Relaxed structures: SnO2

Shear strain was applied to SnO2 between [110] and [001]. The strain is the decrease of the right angle between them, in hundredths of a radian. Only the atoms relaxed in the strained cells.

SnO2 (Pa-3), relaxed in HSE06 (VASP):
{"group": "Pa-3", "cell": {"a": 5.092}, "sites": [["O", "8c", 0.1603, 0.6603, 0.8397], ["Sn", "4a", 0, 0, 0]]}

SnO2 (Pa-3), +1.12% shear strain between [110] and [001], relaxed in HSE06 (VASP):
{"group": "P-1", "cell": {"a": 5.092, "b": 5.092, "c": 5.092, "alpha": 89.55, "beta": 89.55, "gamma": 90.0}, "sites": [["O", "2i", 0.1604, 0.6606, 0.8392], ["O", "2i", 0.1605, 0.8401, 0.3395], ["O", "2i", 0.3397, 0.3399, 0.3402], ["O", "2i", 0.34, 0.1608, 0.8399], ["Sn", "1a", 0, 0, 0], ["Sn", "1e", 0.5, 0.5, 0], ["Sn", "1f", 0.5, 0, 0.5], ["Sn", "1g", 0, 0.5, 0.5]]}

SnO2 (Pa-3), +1.12% shear strain between [110] and [001], relaxed in PBEsol (VASP):
{"group": "P-1", "cell": {"a": 5.117, "b": 5.117, "c": 5.117, "alpha": 89.55, "beta": 89.55, "gamma": 90.0}, "sites": [["O", "2i", 0.1609, 0.6611, 0.8386], ["O", "2i", 0.161, 0.8398, 0.339], ["O", "2i", 0.3393, 0.3396, 0.3399], ["O", "2i", 0.3396, 0.1613, 0.8395], ["Sn", "1a", 0, 0, 0], ["Sn", "1e", 0.5, 0.5, 0], ["Sn", "1f", 0.5, 0, 0.5], ["Sn", "1g", 0, 0.5, 0.5]]}

SnO2 (Pa-3), +1.12% shear strain between [110] and [001], relaxed in r2SCAN (VASP):
{"group": "P-1", "cell": {"a": 5.109, "b": 5.109, "c": 5.109, "alpha": 89.55, "beta": 89.55, "gamma": 90.0}, "sites": [["O", "2i", 0.1603, 0.6605, 0.8392], ["O", "2i", 0.1605, 0.8403, 0.3396], ["O", "2i", 0.3398, 0.3401, 0.3404], ["O", "2i", 0.3401, 0.1607, 0.84], ["Sn", "1a", 0, 0, 0], ["Sn", "1e", 0.5, 0.5, 0], ["Sn", "1f", 0.5, 0, 0.5], ["Sn", "1g", 0, 0.5, 0.5]]}

SnO2 (Pa-3), +2.25% shear strain between [110] and [001], relaxed in HSE06 (VASP):
{"group": "P-1", "cell": {"a": 5.093, "b": 5.093, "c": 5.093, "alpha": 89.09, "beta": 89.09, "gamma": 90.0}, "sites": [["O", "2i", 0.1606, 0.661, 0.8387], ["O", "2i", 0.1608, 0.8406, 0.3392], ["O", "2i", 0.3396, 0.3401, 0.3407], ["O", "2i", 0.3403, 0.1613, 0.84], ["Sn", "1a", 0, 0, 0], ["Sn", "1e", 0.5, 0.5, 0], ["Sn", "1f", 0.5, 0, 0.5], ["Sn", "1g", 0, 0.5, 0.5]]}

SnO2 (Pa-3), +3.38% shear strain between [110] and [001], relaxed in HSE06 (VASP):
{"group": "P-1", "cell": {"a": 5.093, "b": 5.093, "c": 5.093, "alpha": 88.63, "beta": 88.63, "gamma": 89.99}, "sites": [["O", "2i", 0.1609, 0.6614, 0.8381], ["O", "2i", 0.161, 0.841, 0.339], ["O", "2i", 0.3395, 0.3401, 0.3412], ["O", "2i", 0.3406, 0.1618, 0.8401], ["Sn", "1a", 0, 0, 0], ["Sn", "1e", 0.5, 0.5, 0], ["Sn", "1f", 0.5, 0, 0.5], ["Sn", "1g", 0, 0.5, 0.5]]}

SnO2 (Pa-3), +3.38% shear strain between [110] and [001], relaxed in PBEsol (VASP):
{"group": "P-1", "cell": {"a": 5.118, "b": 5.118, "c": 5.118, "alpha": 88.63, "beta": 88.63, "gamma": 89.99}, "sites": [["O", "2i", 0.1614, 0.6621, 0.8373], ["O", "2i", 0.1615, 0.8408, 0.3384], ["O", "2i", 0.3392, 0.3399, 0.3411], ["O", "2i", 0.3403, 0.1625, 0.8398], ["Sn", "1a", 0, 0, 0], ["Sn", "1e", 0.5, 0.5, 0], ["Sn", "1f", 0.5, 0, 0.5], ["Sn", "1g", 0, 0.5, 0.5]]}

SnO2 (Pa-3), +3.38% shear strain between [110] and [001], relaxed in r2SCAN (VASP):
{"group": "P-1", "cell": {"a": 5.109, "b": 5.109, "c": 5.11, "alpha": 88.63, "beta": 88.63, "gamma": 89.99}, "sites": [["O", "2i", 0.1608, 0.6614, 0.838], ["O", "2i", 0.1609, 0.8412, 0.3389], ["O", "2i", 0.3396, 0.3404, 0.3415], ["O", "2i", 0.3408, 0.1619, 0.8403], ["Sn", "1a", 0, 0, 0], ["Sn", "1e", 0.5, 0.5, 0], ["Sn", "1f", 0.5, 0, 0.5], ["Sn", "1g", 0, 0.5, 0.5]]}
